Monoclinic MgZn3Se2Te2 from first principles

This crystal was derived from CdZn3Se2Te2 (Cm; itself made from ZnTe by substitution) by replacing Cd by Mg.

We optimised the atoms and lattice with plane-wave HSE06 in our DFT code, keeping the symmetry. We then ran MS0 (VASP) on the result. For comparison we relaxed it with r2SCAN (our DFT code) and the machine-learned potential PET-OMAD-S.

Computing times, on virtual CPUs of a shared AMD EPYC server
Method | k-points | One run
HSE06 (our DFT code) | 4×2×4 | 1.9 min on 1 CPU
r2SCAN (our DFT code) | 6×4×6 | 1.9 min on 1 CPU
MS0 (VASP) | 6×4×6 | not given
GLLB-SC (GPAW) | 6×4×6 | not given
DD-r2SCANH (VASP) | 3×2×3 | not given
PET-OMAD-S | n/a | under 1 s on 1 CPU
One run is the wall time to compute the 8-atom cell from scratch, at fixed geometry with those k-points, plus any analysis of its bands, orbitals and charges, which differs between methods. One run of DD-r2SCANH (VASP) leaves out the run for its permittivity. Semilocal runs correct the energies, forces and stresses of HSE06 (our DFT code) for a coarse k-mesh, and a single run's time leaves them out.

Spin-orbit coupling is left out of the properties listed below, though the crystal holds Te. MS0 is the first meta-GGA “made simple”. MS0 typically makes a semiconductor's gap 0.6 eV too narrow. The HSE06 k-mesh is coarse, which can put its gap about 0.05 eV off.

The crystal is monoclinic (Cm). Its primitive cell in extended XYZ format, in Å:
8
Lattice="-4.238 0 0 0 3.4298 6.502 2.119 7.8363 0.0182" pbc="T T T"
Zn -2.119 6.042 3.717
Zn 0 8.327 1.129
Zn 0 4.284 0.532
Se -2.119 8.206 2.515
Se 0 9.925 5.922
Mg -2.119 9.978 4.438
Te 0 4.617 3.125
Te -2.119 6.297 6.356

Mg has 3 Se at 2.59 to 2.62 and 1 Te at 2.79 Å.

At 0 K, HSE06 finds no imaginary vibration at the zone centre.

Band gap (eV): HSE06 gives 1.87, r2SCAN gives 1.48, MS0 gives 1.33
Formation energy (eV/atom): HSE06 gives −0.851, r2SCAN gives −0.827, PET-OMAD-S gives −0.645
Volume per atom (Å³): HSE06 gives 26.96, r2SCAN gives 26.62, PET-OMAD-S gives 26.19
Bulk modulus (GPa): PET-OMAD-S gives 50
Harmonic-mean electron mass (m_e): r2SCAN gives 0.175, MS0 gives 0.164
Harmonic-mean hole mass (m_e): r2SCAN gives 0.30, MS0 gives 0.28
Shear modulus (GPa): PET-OMAD-S gives 20
Debye temperature from elasticity (K): PET-OMAD-S gives 225

In HSE06 the gap is direct.